Relaxed structures: Cd3S2Se

The amount of Ga in Cd3S2Se was varied, by putting it in place of one Cd atom (next to 3 S and 1 Se) in cells of 24 and 12 atoms. In each cell the atoms and the lattice relaxed.

Cd3S2Se (P3m1), relaxed in AM05 (VASP):
{"group": "P3m1", "cell": {"a": 4.196, "c": 10.295}, "sites": [["Cd", "1a", 0, 0, 0.9904], ["Cd", "1b", "1/3", "2/3", 0.3423], ["Cd", "1c", "2/3", "1/3", 0.6667], ["S", "1a", 0, 0, 0.7447], ["S", "1c", "2/3", "1/3", 0.4202], ["Se", "1b", "1/3", "2/3", 0.0856]]}

Ga substituting for Cd (next to 3 S and 1 Se) in Cd3S2Se (P3m1), 8.33% Ga, relaxed in r2SCAN (our DFT code):
{"group": "P3m1", "cell": {"a": 8.414, "c": 10.312}, "sites": [["Cd", "1b", "1/3", "2/3", 0.9812], ["Cd", "1c", "2/3", "1/3", 0.6708], ["Cd", "3d", 0.1644, 0.3289, 0.6646], ["Cd", "3d", 0.3324, 0.1662, 0.9944], ["Cd", "3d", 0.5005, 0.0011, 0.3422], ["Ga", "1a", 0, 0, 0.3439], ["S", "1b", "1/3", "2/3", 0.7346], ["S", "1c", "2/3", "1/3", 0.4229], ["S", "3d", 0.1565, 0.3129, 0.4142], ["S", "3d", 0.3319, 0.1659, 0.7476], ["Se", "1a", 0, 0, 0.1019], ["Se", "3d", 0.0037, 0.5019, 0.0853]]}

Ga substituting for Cd (next to 3 S and 1 Se) in Cd3S2Se (P3m1), 8.33% Ga, relaxed in PBEsol (GPAW):
{"group": "P3m1", "cell": {"a": 8.336, "c": 10.215}, "sites": [["Cd", "1b", "1/3", "2/3", 0.982], ["Cd", "1c", "2/3", "1/3", 0.6705], ["Cd", "3d", 0.1648, 0.3296, 0.6653], ["Cd", "3d", 0.3331, 0.1665, 0.9935], ["Cd", "3d", 0.5007, 0.0015, 0.3423], ["Ga", "1a", 0, 0, 0.3437], ["S", "1b", "1/3", "2/3", 0.736], ["S", "1c", "2/3", "1/3", 0.4227], ["S", "3d", 0.159, 0.318, 0.4153], ["S", "3d", 0.3321, 0.1661, 0.747], ["Se", "1a", 0, 0, 0.0987], ["Se", "3d", 0.0035, 0.5017, 0.0854]]}

Ga substituting for Cd (next to 3 S and 1 Se) in Cd3S2Se (P3m1), 16.7% Ga, relaxed in r2SCAN (our DFT code):
12
Lattice="-4.232 0 0 2.116 3.665 0 0 0 -20.2004" pbc="T T T"
S 0 0 -17.707
Cd -2.116 1.222 -16.903
S -2.116 1.222 -14.357
Cd 0 2.443 -13.565
Se 0 2.443 -10.906
Cd 0 0 -9.942
S 0 0 -7.391
Cd -2.116 1.222 -6.61
S -2.116 1.222 -4.031
Ga 0 2.443 -3.565
Se 0 2.443 -1.032
Cd 0 0 -0.043

Ga substituting for Cd (next to 3 S and 1 Se) in Cd3S2Se (P3m1), 16.7% Ga, relaxed in PBEsol (GPAW):
12
Lattice="-4.1934 0 0 2.0967 3.6316 0 0 0 -20.0352" pbc="T T T"
S 0 0 -17.545
Cd -2.097 1.211 -16.757
S -2.097 1.211 -14.234
Cd 0 2.421 -13.457
Se 0 2.421 -10.824
Cd 0 0 -9.868
S 0 0 -7.343
Cd -2.097 1.211 -6.575
S -2.097 1.211 -4.02
Ga 0 2.421 -3.537
Se 0 2.421 -1.003
Cd 0 0 -0.022

Ga substituting for Cd (next to 3 S and 1 Se) in Cd3S2Se (P3m1), 16.7% Ga, relaxed in AM05 (VASP):
12
Lattice="-4.2117 0 0 2.1059 3.6475 0 0 0 -20.1836" pbc="T T T"
S 0 0 -17.683
Cd -2.106 1.216 -16.88
S -2.106 1.216 -14.343
Cd 0 2.432 -13.552
Se 0 2.432 -10.903
Cd 0 0 -9.94
S 0 0 -7.4
Cd -2.106 1.216 -6.619
S -2.106 1.216 -4.048
Ga 0 2.432 -3.554
Se 0 2.432 -1.018
Cd 0 0 -0.024
